Relaxed structures: TiS

In TiS, one S atom in 27 was replaced by C, Te or I. All runs used one cell of 54 atoms, in which the atoms and the lattice relaxed.

TiS (P-6m2), relaxed in r2SCAN+SOC:
{"group": "P-6m2", "cell": {"a": 3.266, "c": 3.212}, "sites": [["S", "1f", "2/3", "1/3", 0.5], ["Ti", "1a", 0, 0, 0]]}

C substituting for S in TiS (P-6m2), 1 in 27, relaxed in r2SCAN:
{"group": "P-6m2", "cell": {"a": 9.769, "c": 9.604}, "sites": [["C", "1a", 0, 0, 0], ["S", "1c", "1/3", "2/3", 0], ["S", "1e", "2/3", "1/3", 0], ["S", "2g", 0, 0, 0.3344], ["S", "2h", "1/3", "2/3", 0.3339], ["S", "2i", "2/3", "1/3", 0.3323], ["S", "6l", 0.001, 0.3329, 0], ["S", "12o", 0.3319, 0.0006, 0.3323], ["Ti", "3k", 0.2218, 0.4436, 0.5], ["Ti", "3k", 0.2223, 0.1111, 0.5], ["Ti", "3k", 0.5551, 0.1102, 0.5], ["Ti", "6n", 0.2062, 0.1031, 0.1557], ["Ti", "6n", 0.2223, 0.4445, 0.1667], ["Ti", "6n", 0.5552, 0.1105, 0.1662]]}

C substituting for S in TiS (P-6m2), 1 in 27, relaxed in PBEsol:
{"group": "P-6m2", "cell": {"a": 9.637, "c": 9.52}, "sites": [["C", "1f", "2/3", "1/3", 0.5], ["S", "1b", 0, 0, 0.5], ["S", "1d", "1/3", "2/3", 0.5], ["S", "2g", 0, 0, 0.1677], ["S", "2h", "1/3", "2/3", 0.1659], ["S", "2i", "2/3", "1/3", 0.1657], ["S", "6m", 0.3349, 0.0004, 0.5], ["S", "12o", 0.3348, 0.0022, 0.168], ["Ti", "3j", 0.1101, 0.555, 0], ["Ti", "3j", 0.1116, 0.2231, 0], ["Ti", "3j", 0.4445, 0.2222, 0], ["Ti", "6n", 0.1115, 0.2229, 0.334], ["Ti", "6n", 0.1115, 0.5557, 0.3332], ["Ti", "6n", 0.4592, 0.2296, 0.3434]]}

C substituting for S in TiS (P-6m2), 1 in 27, relaxed in r2SCAN+SOC:
{"group": "P-6m2", "cell": {"a": 9.769, "c": 9.603}, "sites": [["C", "1a", 0, 0, 0], ["S", "1c", "1/3", "2/3", 0], ["S", "1e", "2/3", "1/3", 0], ["S", "2g", 0, 0, 0.3344], ["S", "2h", "1/3", "2/3", 0.3339], ["S", "2i", "2/3", "1/3", 0.3323], ["S", "6l", 0.001, 0.3329, 0], ["S", "12o", 0.3319, 0.0006, 0.3323], ["Ti", "3k", 0.2218, 0.4437, 0.5], ["Ti", "3k", 0.2223, 0.1111, 0.5], ["Ti", "3k", 0.5551, 0.1102, 0.5], ["Ti", "6n", 0.2062, 0.1031, 0.1557], ["Ti", "6n", 0.2223, 0.4445, 0.1667], ["Ti", "6n", 0.5552, 0.1105, 0.1662]]}

C substituting for S in TiS (P-6m2), 1 in 27, relaxed in HSE06:
{"group": "P-6m2", "cell": {"a": 9.678, "c": 9.549}, "sites": [["C", "1a", 0, 0, 0], ["S", "1c", "1/3", "2/3", 0], ["S", "1e", "2/3", "1/3", 0], ["S", "2g", 0, 0, 0.3345], ["S", "2h", "1/3", "2/3", 0.3338], ["S", "2i", "2/3", "1/3", 0.3323], ["S", "6l", 0.001, 0.3329, 0], ["S", "12o", 0.3319, 0.0007, 0.3324], ["Ti", "3k", 0.2219, 0.4437, 0.5], ["Ti", "3k", 0.2222, 0.1111, 0.5], ["Ti", "3k", 0.5551, 0.1102, 0.5], ["Ti", "6n", 0.2065, 0.1032, 0.1558], ["Ti", "6n", 0.2222, 0.4444, 0.1668], ["Ti", "6n", 0.5554, 0.1107, 0.1662]]}

C substituting for S in TiS (P-6m2), 1 in 27, relaxed in HSE12s:
{"group": "P-6m2", "cell": {"a": 9.661, "c": 9.529}, "sites": [["C", "1f", "2/3", "1/3", 0.5], ["S", "1b", 0, 0, 0.5], ["S", "1d", "1/3", "2/3", 0.5], ["S", "2g", 0, 0, 0.1676], ["S", "2h", "1/3", "2/3", 0.1663], ["S", "2i", "2/3", "1/3", 0.1654], ["S", "6m", 0.3346, 0.0003, 0.5], ["S", "12o", 0.3347, 0.0021, 0.1676], ["Ti", "3j", 0.1104, 0.5552, 0], ["Ti", "3j", 0.1116, 0.2231, 0], ["Ti", "3j", 0.4445, 0.2223, 0], ["Ti", "6n", 0.111, 0.5555, 0.3332], ["Ti", "6n", 0.1113, 0.2225, 0.3337], ["Ti", "6n", 0.4604, 0.2302, 0.3444]]}

Te substituting for S in TiS (P-6m2), 1 in 27, relaxed in r2SCAN:
{"group": "P-6m2", "cell": {"a": 9.851, "c": 9.689}, "sites": [["S", "1b", 0, 0, 0.5], ["S", "1d", "1/3", "2/3", 0.5], ["S", "2g", 0, 0, 0.1656], ["S", "2h", "1/3", "2/3", 0.1674], ["S", "2i", "2/3", "1/3", 0.1655], ["S", "6m", 0.0014, 0.3321, 0.5], ["S", "12o", 0.0024, 0.3344, 0.1649], ["Te", "1f", "2/3", "1/3", 0.5], ["Ti", "3j", 0.111, 0.2221, 0], ["Ti", "3j", 0.1126, 0.5563, 0], ["Ti", "3j", 0.4442, 0.2221, 0], ["Ti", "6n", 0.1108, 0.2217, 0.3328], ["Ti", "6n", 0.1113, 0.5557, 0.3334], ["Ti", "6n", 0.4311, 0.2155, 0.326]]}

Te substituting for S in TiS (P-6m2), 1 in 27, relaxed in PBEsol:
{"group": "P-6m2", "cell": {"a": 9.714, "c": 9.607}, "sites": [["S", "1b", 0, 0, 0.5], ["S", "1d", "1/3", "2/3", 0.5], ["S", "2g", 0, 0, 0.1657], ["S", "2h", "1/3", "2/3", 0.1675], ["S", "2i", "2/3", "1/3", 0.166], ["S", "6m", 0.0011, 0.3319, 0.5], ["S", "12o", 0.0026, 0.3345, 0.1647], ["Te", "1f", "2/3", "1/3", 0.5], ["Ti", "3j", 0.111, 0.222, 0], ["Ti", "3j", 0.1128, 0.5564, 0], ["Ti", "3j", 0.4442, 0.2221, 0], ["Ti", "6n", 0.1109, 0.2217, 0.3327], ["Ti", "6n", 0.1112, 0.5556, 0.3335], ["Ti", "6n", 0.4312, 0.2156, 0.3257]]}

Te substituting for S in TiS (P-6m2), 1 in 27, relaxed in r2SCAN+SOC:
{"group": "P-6m2", "cell": {"a": 9.85, "c": 9.689}, "sites": [["S", "1b", 0, 0, 0.5], ["S", "1d", "1/3", "2/3", 0.5], ["S", "2g", 0, 0, 0.1656], ["S", "2h", "1/3", "2/3", 0.1674], ["S", "2i", "2/3", "1/3", 0.1654], ["S", "6m", 0.0013, 0.3321, 0.5], ["S", "12o", 0.0023, 0.3343, 0.1649], ["Te", "1f", "2/3", "1/3", 0.5], ["Ti", "3j", 0.111, 0.2221, 0], ["Ti", "3j", 0.1125, 0.5563, 0], ["Ti", "3j", 0.4443, 0.2221, 0], ["Ti", "6n", 0.1109, 0.2217, 0.3328], ["Ti", "6n", 0.1113, 0.5556, 0.3334], ["Ti", "6n", 0.4313, 0.2157, 0.326]]}

Te substituting for S in TiS (P-6m2), 1 in 27, relaxed in HSE06:
{"group": "P-6m2", "cell": {"a": 9.762, "c": 9.628}, "sites": [["S", "1c", "1/3", "2/3", 0], ["S", "1e", "2/3", "1/3", 0], ["S", "2g", 0, 0, 0.3342], ["S", "2h", "1/3", "2/3", 0.3325], ["S", "2i", "2/3", "1/3", 0.3344], ["S", "6l", 0.3359, 0.0014, 0], ["S", "12o", 0.001, 0.3358, 0.3352], ["Te", "1a", 0, 0, 0], ["Ti", "3k", 0.2224, 0.1112, 0.5], ["Ti", "3k", 0.223, 0.4459, 0.5], ["Ti", "3k", 0.5556, 0.1113, 0.5], ["Ti", "6n", 0.2222, 0.4444, 0.1666], ["Ti", "6n", 0.2353, 0.1177, 0.1739], ["Ti", "6n", 0.5557, 0.1115, 0.1673]]}

Te substituting for S in TiS (P-6m2), 1 in 27, relaxed in HSE12s:
{"group": "P-6m2", "cell": {"a": 9.743, "c": 9.609}, "sites": [["S", "1b", 0, 0, 0.5], ["S", "1d", "1/3", "2/3", 0.5], ["S", "2g", 0, 0, 0.1656], ["S", "2h", "1/3", "2/3", 0.1675], ["S", "2i", "2/3", "1/3", 0.1658], ["S", "6m", 0.0012, 0.3319, 0.5], ["S", "12o", 0.0024, 0.3344, 0.1648], ["Te", "1f", "2/3", "1/3", 0.5], ["Ti", "3j", 0.111, 0.2221, 0], ["Ti", "3j", 0.1126, 0.5563, 0], ["Ti", "3j", 0.4442, 0.2221, 0], ["Ti", "6n", 0.111, 0.2219, 0.3327], ["Ti", "6n", 0.1111, 0.5555, 0.3334], ["Ti", "6n", 0.4312, 0.2156, 0.326]]}

I substituting for S in TiS (P-6m2), 1 in 27, relaxed in r2SCAN:
{"group": "P-6m2", "cell": {"a": 9.859, "c": 9.677}, "sites": [["I", "1f", "2/3", "1/3", 0.5], ["S", "1b", 0, 0, 0.5], ["S", "1d", "1/3", "2/3", 0.5], ["S", "2g", 0, 0, 0.1654], ["S", "2h", "1/3", "2/3", 0.1674], ["S", "2i", "2/3", "1/3", 0.1658], ["S", "6m", 0.0015, 0.3319, 0.5], ["S", "12o", 0.0027, 0.3344, 0.1648], ["Ti", "3j", 0.111, 0.2219, 0], ["Ti", "3j", 0.1126, 0.5563, 0], ["Ti", "3j", 0.444, 0.222, 0], ["Ti", "6n", 0.1108, 0.2216, 0.3325], ["Ti", "6n", 0.1111, 0.5556, 0.3334], ["Ti", "6n", 0.4296, 0.2148, 0.3252]]}

I substituting for S in TiS (P-6m2), 1 in 27, relaxed in PBEsol:
{"group": "P-6m2", "cell": {"a": 9.718, "c": 9.6}, "sites": [["I", "1a", 0, 0, 0], ["S", "1c", "1/3", "2/3", 0], ["S", "1e", "2/3", "1/3", 0], ["S", "2g", 0, 0, 0.3338], ["S", "2h", "1/3", "2/3", 0.3324], ["S", "2i", "2/3", "1/3", 0.3346], ["S", "6l", 0.3363, 0.0015, 0], ["S", "12o", 0.0011, 0.3361, 0.3354], ["Ti", "3k", 0.2226, 0.1113, 0.5], ["Ti", "3k", 0.2231, 0.4461, 0.5], ["Ti", "3k", 0.5557, 0.1114, 0.5], ["Ti", "6n", 0.2221, 0.4442, 0.1665], ["Ti", "6n", 0.2366, 0.1183, 0.1746], ["Ti", "6n", 0.5559, 0.1118, 0.1676]]}

I substituting for S in TiS (P-6m2), 1 in 27, relaxed in r2SCAN+SOC:
{"group": "P-6m2", "cell": {"a": 9.858, "c": 9.678}, "sites": [["I", "1a", 0, 0, 0], ["S", "1c", "1/3", "2/3", 0], ["S", "1e", "2/3", "1/3", 0], ["S", "2g", 0, 0, 0.3342], ["S", "2h", "1/3", "2/3", 0.3326], ["S", "2i", "2/3", "1/3", 0.3346], ["S", "6l", 0.3362, 0.0014, 0], ["S", "12o", 0.001, 0.336, 0.3352], ["Ti", "3k", 0.2226, 0.1113, 0.5], ["Ti", "3k", 0.2229, 0.4459, 0.5], ["Ti", "3k", 0.5557, 0.1114, 0.5], ["Ti", "6n", 0.2222, 0.4444, 0.1666], ["Ti", "6n", 0.237, 0.1185, 0.1749], ["Ti", "6n", 0.5559, 0.1118, 0.1675]]}

I substituting for S in TiS (P-6m2), 1 in 27, relaxed in HSE06:
{"group": "P-6m2", "cell": {"a": 9.771, "c": 9.613}, "sites": [["I", "1a", 0, 0, 0], ["S", "1c", "1/3", "2/3", 0], ["S", "1e", "2/3", "1/3", 0], ["S", "2g", 0, 0, 0.3339], ["S", "2h", "1/3", "2/3", 0.3326], ["S", "2i", "2/3", "1/3", 0.3345], ["S", "6l", 0.3362, 0.0015, 0], ["S", "12o", 0.0011, 0.336, 0.3353], ["Ti", "3k", 0.2227, 0.1114, 0.5], ["Ti", "3k", 0.2229, 0.4458, 0.5], ["Ti", "3k", 0.5557, 0.1114, 0.5], ["Ti", "6n", 0.2222, 0.4443, 0.1666], ["Ti", "6n", 0.2367, 0.1183, 0.1747], ["Ti", "6n", 0.5558, 0.1115, 0.1675]]}

I substituting for S in TiS (P-6m2), 1 in 27, relaxed in HSE12s:
{"group": "P-6m2", "cell": {"a": 9.752, "c": 9.594}, "sites": [["I", "1a", 0, 0, 0], ["S", "1c", "1/3", "2/3", 0], ["S", "1e", "2/3", "1/3", 0], ["S", "2g", 0, 0, 0.3339], ["S", "2h", "1/3", "2/3", 0.3326], ["S", "2i", "2/3", "1/3", 0.3345], ["S", "6l", 0.3362, 0.0015, 0], ["S", "12o", 0.0011, 0.3361, 0.3353], ["Ti", "3k", 0.2227, 0.1114, 0.5], ["Ti", "3k", 0.2229, 0.4458, 0.5], ["Ti", "3k", 0.5557, 0.1114, 0.5], ["Ti", "6n", 0.2222, 0.4443, 0.1666], ["Ti", "6n", 0.2369, 0.1184, 0.1748], ["Ti", "6n", 0.5557, 0.1115, 0.1675]]}
